Relaxed structures: Mg8S7Se

A uniaxial stress strained Mg8S7Se along [1-100]. Positive strain is tensile. Indices refer to the conventional cell of the ordered crystal (P3m1). The atoms and the rest of the lattice relaxed, so that the only stress is the imposed one.

Mg8S7Se (P3m1), -1% uniaxial strain along [1-100], relaxed in PBE (VASP):
{"group": "Cm", "cell": {"a": 6.956, "b": 4.075, "c": 26.455, "beta": 90.34}, "sites": [["Mg", "2a", 0.0006, 0, 0.6228], ["Mg", "2a", 0.0024, 0, 0.2515], ["Mg", "2a", 0.1668, 0.5, 0.1286], ["Mg", "2a", 0.167, 0.5, 0.7466], ["Mg", "2a", 0.1679, 0.5, 0.3753], ["Mg", "2a", 0.3332, 0, 0.8703], ["Mg", "2a", 0.3341, 0, 0.4991], ["Mg", "2a", 0.4981, 0.5, 0.0057], ["S", "2a", 0.0029, 0, 0.1586], ["S", "2a", 0.1634, 0.5, 0.0355], ["S", "2a", 0.166, 0.5, 0.6533], ["S", "2a", 0.1677, 0.5, 0.2821], ["S", "2a", 0.3323, 0, 0.777], ["S", "2a", 0.3332, 0, 0.4058], ["S", "2a", 0.4994, 0.5, 0.5296], ["Se", "2a", 0.4984, 0.5, 0.9077]]}

Mg8S7Se (P3m1), -0.5% uniaxial strain along [1-100], relaxed in PBE (VASP):
{"group": "Cm", "cell": {"a": 6.991, "b": 4.066, "c": 26.429, "beta": 90.17}, "sites": [["Mg", "2a", 0.0003, 0, 0.6229], ["Mg", "2a", 0.0012, 0, 0.2516], ["Mg", "2a", 0.1668, 0.5, 0.1286], ["Mg", "2a", 0.1668, 0.5, 0.7467], ["Mg", "2a", 0.1673, 0.5, 0.3754], ["Mg", "2a", 0.3333, 0, 0.8704], ["Mg", "2a", 0.3337, 0, 0.4991], ["Mg", "2a", 0.4991, 0.5, 0.0058], ["S", "2a", 0.0014, 0, 0.1585], ["S", "2a", 0.1651, 0.5, 0.0355], ["S", "2a", 0.1663, 0.5, 0.6533], ["S", "2a", 0.1671, 0.5, 0.282], ["S", "2a", 0.3328, 0, 0.777], ["S", "2a", 0.3333, 0, 0.4058], ["S", "2a", 0.4997, 0.5, 0.5295], ["Se", "2a", 0.4992, 0.5, 0.9076]]}

Mg8S7Se (P3m1), +0.5% uniaxial strain along [1-100], relaxed in PBE (VASP):
{"group": "Cm", "cell": {"a": 7.061, "b": 4.047, "c": 26.371, "beta": 90.16}, "sites": [["Mg", "2a", 0.0003, 0, 0.623], ["Mg", "2a", 0.0012, 0, 0.2517], ["Mg", "2a", 0.1665, 0.5, 0.8705], ["Mg", "2a", 0.1671, 0.5, 0.4992], ["Mg", "2a", 0.3334, 0, 0.1287], ["Mg", "2a", 0.3334, 0, 0.7468], ["Mg", "2a", 0.334, 0, 0.3755], ["Mg", "2a", 0.4991, 0.5, 0.0059], ["S", "2a", 0.0013, 0, 0.1584], ["S", "2a", 0.1661, 0.5, 0.7769], ["S", "2a", 0.1667, 0.5, 0.4056], ["S", "2a", 0.3318, 0, 0.0354], ["S", "2a", 0.333, 0, 0.6532], ["S", "2a", 0.3339, 0, 0.2819], ["S", "2a", 0.4998, 0.5, 0.5294], ["Se", "2a", 0.4991, 0.5, 0.9075]]}

Mg8S7Se (P3m1), +1% uniaxial strain along [1-100], relaxed in PBE (VASP):
{"group": "Cm", "cell": {"a": 7.096, "b": 4.039, "c": 26.34, "beta": 90.31}, "sites": [["Mg", "2a", 0.0006, 0, 0.6231], ["Mg", "2a", 0.0023, 0, 0.2517], ["Mg", "2a", 0.1664, 0.5, 0.8706], ["Mg", "2a", 0.1675, 0.5, 0.4993], ["Mg", "2a", 0.3335, 0, 0.1288], ["Mg", "2a", 0.3335, 0, 0.7469], ["Mg", "2a", 0.3346, 0, 0.3755], ["Mg", "2a", 0.4983, 0.5, 0.006], ["S", "2a", 0.0026, 0, 0.1583], ["S", "2a", 0.1656, 0.5, 0.7768], ["S", "2a", 0.1666, 0.5, 0.4056], ["S", "2a", 0.3303, 0, 0.0353], ["S", "2a", 0.3327, 0, 0.6531], ["S", "2a", 0.3343, 0, 0.2818], ["S", "2a", 0.4996, 0.5, 0.5293], ["Se", "2a", 0.4983, 0.5, 0.9075]]}

Mg8S7Se (P3m1), +1% uniaxial strain along [1-100], other dimensions held, relaxed in PBE (VASP):
{"group": "Cm", "cell": {"a": 7.096, "b": 4.056, "c": 26.4, "beta": 90.0}, "sites": [["Mg", "2a", 0.0006, 0, 0.6231], ["Mg", "2a", 0.0016, 0, 0.2517], ["Mg", "2a", 0.1664, 0.5, 0.8706], ["Mg", "2a", 0.1674, 0.5, 0.4993], ["Mg", "2a", 0.3335, 0, 0.7469], ["Mg", "2a", 0.3336, 0, 0.1288], ["Mg", "2a", 0.3343, 0, 0.3755], ["Mg", "2a", 0.4993, 0.5, 0.006], ["S", "2a", 0.0016, 0, 0.1583], ["S", "2a", 0.1657, 0.5, 0.7769], ["S", "2a", 0.1665, 0.5, 0.4056], ["S", "2a", 0.3314, 0, 0.0354], ["S", "2a", 0.3328, 0, 0.6531], ["S", "2a", 0.3338, 0, 0.2818], ["S", "2a", 0.4996, 0.5, 0.5294], ["Se", "2a", 0.4984, 0.5, 0.9075]]}
